Relaxed structures: Mg2CuGeO4

A uniaxial stress strained Mg2CuGeO4 along [001]. Positive strain is tensile. Indices refer to the conventional cell of the ordered crystal (Cm). On the tetragonal axes of the simpler crystal in which O and Ge aren't told apart, [001] is of the type <111>. The atoms and the rest of the lattice relaxed, so that the only stress is the imposed one.

Mg2CuGeO4 (Cm), relaxed in optB88-vdW (SIESTA):
{"group": "Cm", "cell": {"a": 4.293, "b": 4.25, "c": 9.553, "beta": 102.46}, "sites": [["Cu", "2a", 0.3285, 0, 0.7783], ["Ge", "2a", 0.1529, 0, 0.5031], ["Mg", "2a", 0.0548, 0.5, 0.2468], ["Mg", "2a", 0.4408, 0.5, 0.0097], ["O", "2a", 0.0644, 0, 0.2633], ["O", "2a", 0.1748, 0.5, 0.465], ["O", "2a", 0.3341, 0.5, 0.7892], ["O", "2a", 0.4497, 0, 0.0277]]}

Mg2CuGeO4 (Cm), -1.5% uniaxial strain along [001], relaxed in rev-vdW-DF2 (VASP):
{"group": "Cm", "cell": {"a": 4.282, "b": 4.194, "c": 9.403, "beta": 102.08}, "sites": [["Cu", "2a", 0.3317, 0, 0.7736], ["Ge", "2a", 0.1393, 0, 0.5026], ["Mg", "2a", 0.0526, 0.5, 0.2476], ["Mg", "2a", 0.4425, 0.5, 0.0081], ["O", "2a", 0.0655, 0, 0.2676], ["O", "2a", 0.1785, 0.5, 0.4665], ["O", "2a", 0.3374, 0.5, 0.7877], ["O", "2a", 0.4525, 0, 0.0295]]}

Mg2CuGeO4 (Cm), -1.5% uniaxial strain along [001], relaxed in optB88-vdW (SIESTA):
{"group": "Cm", "cell": {"a": 4.309, "b": 4.254, "c": 9.408, "beta": 101.69}, "sites": [["Cu", "2a", 0.3404, 0, 0.7789], ["Ge", "2a", 0.1379, 0, 0.5056], ["Mg", "2a", 0.0509, 0.5, 0.2468], ["Mg", "2a", 0.4458, 0.5, 0.0099], ["O", "2a", 0.0602, 0, 0.2618], ["O", "2a", 0.1679, 0.5, 0.4666], ["O", "2a", 0.3437, 0.5, 0.7877], ["O", "2a", 0.4531, 0, 0.0258]]}

Mg2CuGeO4 (Cm), -0.75% uniaxial strain along [001], relaxed in rev-vdW-DF2 (VASP):
{"group": "Cm", "cell": {"a": 4.274, "b": 4.189, "c": 9.474, "beta": 102.24}, "sites": [["Cu", "2a", 0.329, 0, 0.7727], ["Ge", "2a", 0.1423, 0, 0.5014], ["Mg", "2a", 0.0535, 0.5, 0.2477], ["Mg", "2a", 0.4412, 0.5, 0.0076], ["O", "2a", 0.0667, 0, 0.269], ["O", "2a", 0.1795, 0.5, 0.4659], ["O", "2a", 0.3356, 0.5, 0.7881], ["O", "2a", 0.4522, 0, 0.0307]]}

Mg2CuGeO4 (Cm), -0.75% uniaxial strain along [001], relaxed in optB88-vdW (SIESTA):
{"group": "Cm", "cell": {"a": 4.299, "b": 4.253, "c": 9.479, "beta": 102.09}, "sites": [["Cu", "2a", 0.3343, 0, 0.7785], ["Ge", "2a", 0.146, 0, 0.5043], ["Mg", "2a", 0.0529, 0.5, 0.2469], ["Mg", "2a", 0.443, 0.5, 0.0097], ["O", "2a", 0.0624, 0, 0.2626], ["O", "2a", 0.1714, 0.5, 0.4658], ["O", "2a", 0.3388, 0.5, 0.7884], ["O", "2a", 0.4512, 0, 0.0268]]}

Mg2CuGeO4 (Cm), +0.75% uniaxial strain along [001], relaxed in rev-vdW-DF2 (VASP):
{"group": "Cm", "cell": {"a": 4.259, "b": 4.181, "c": 9.617, "beta": 102.52}, "sites": [["Cu", "2a", 0.3237, 0, 0.7705], ["Ge", "2a", 0.1482, 0, 0.499], ["Mg", "2a", 0.0551, 0.5, 0.2482], ["Mg", "2a", 0.4385, 0.5, 0.0064], ["O", "2a", 0.0693, 0, 0.272], ["O", "2a", 0.1812, 0.5, 0.4648], ["O", "2a", 0.3324, 0.5, 0.7889], ["O", "2a", 0.4517, 0, 0.0332]]}

Mg2CuGeO4 (Cm), +0.75% uniaxial strain along [001], relaxed in optB88-vdW (SIESTA):
{"group": "Cm", "cell": {"a": 4.287, "b": 4.247, "c": 9.622, "beta": 102.63}, "sites": [["Cu", "2a", 0.3262, 0, 0.778], ["Ge", "2a", 0.1561, 0, 0.5018], ["Mg", "2a", 0.0557, 0.5, 0.2468], ["Mg", "2a", 0.4395, 0.5, 0.0094], ["O", "2a", 0.0655, 0, 0.2643], ["O", "2a", 0.1758, 0.5, 0.4642], ["O", "2a", 0.3321, 0.5, 0.7899], ["O", "2a", 0.4491, 0, 0.0287]]}

Mg2CuGeO4 (Cm), +1.5% uniaxial strain along [001], relaxed in rev-vdW-DF2 (VASP):
{"group": "Cm", "cell": {"a": 4.252, "b": 4.177, "c": 9.689, "beta": 102.64}, "sites": [["Cu", "2a", 0.1788, 0.5, 0.2306], ["Ge", "2a", 0.3491, 0.5, 0.502], ["Mg", "2a", 0.0628, 0, 0.9942], ["Mg", "2a", 0.4443, 0, 0.7516], ["O", "2a", 0.0485, 0.5, 0.9655], ["O", "2a", 0.1691, 0, 0.2108], ["O", "2a", 0.318, 0, 0.5357], ["O", "2a", 0.4295, 0.5, 0.7265]]}

Mg2CuGeO4 (Cm), +1.5% uniaxial strain along [001], relaxed in optB88-vdW (SIESTA):
{"group": "Cm", "cell": {"a": 4.281, "b": 4.244, "c": 9.69, "beta": 102.71}, "sites": [["Cu", "2a", 0.4541, 0, 0.7772], ["Ge", "2a", 0.3409, 0, 0.5005], ["Mg", "2a", 0.0708, 0, 0.009], ["Mg", "2a", 0.1906, 0.5, 0.247], ["O", "2a", 0.081, 0.5, 0.0298], ["O", "2a", 0.1987, 0, 0.2655], ["O", "2a", 0.2866, 0.5, 0.4635], ["O", "2a", 0.4603, 0.5, 0.7905]]}

Mg2CuGeO4 (Cm), +1.5% uniaxial strain along [001], other dimensions held, relaxed in rev-vdW-DF2 (VASP):
{"group": "Cm", "cell": {"a": 4.27, "b": 4.185, "c": 9.689, "beta": 102.58}, "sites": [["Cu", "2a", 0.1782, 0.5, 0.2302], ["Ge", "2a", 0.3517, 0.5, 0.5023], ["Mg", "2a", 0.0623, 0, 0.9941], ["Mg", "2a", 0.4445, 0, 0.7517], ["O", "2a", 0.0481, 0.5, 0.9656], ["O", "2a", 0.1686, 0, 0.2106], ["O", "2a", 0.3171, 0, 0.5358], ["O", "2a", 0.4294, 0.5, 0.7267]]}

Mg2CuGeO4 (Cm), +1.5% uniaxial strain along [001], other dimensions held, relaxed in optB88-vdW (SIESTA):
{"group": "Cm", "cell": {"a": 4.295, "b": 4.25, "c": 9.694, "beta": 102.64}, "sites": [["Cu", "2a", 0.3243, 0, 0.7773], ["Ge", "2a", 0.1565, 0, 0.5002], ["Mg", "2a", 0.056, 0.5, 0.247], ["Mg", "2a", 0.439, 0.5, 0.009], ["O", "2a", 0.0666, 0, 0.2656], ["O", "2a", 0.1769, 0.5, 0.4635], ["O", "2a", 0.3312, 0.5, 0.7906], ["O", "2a", 0.4495, 0, 0.03]]}
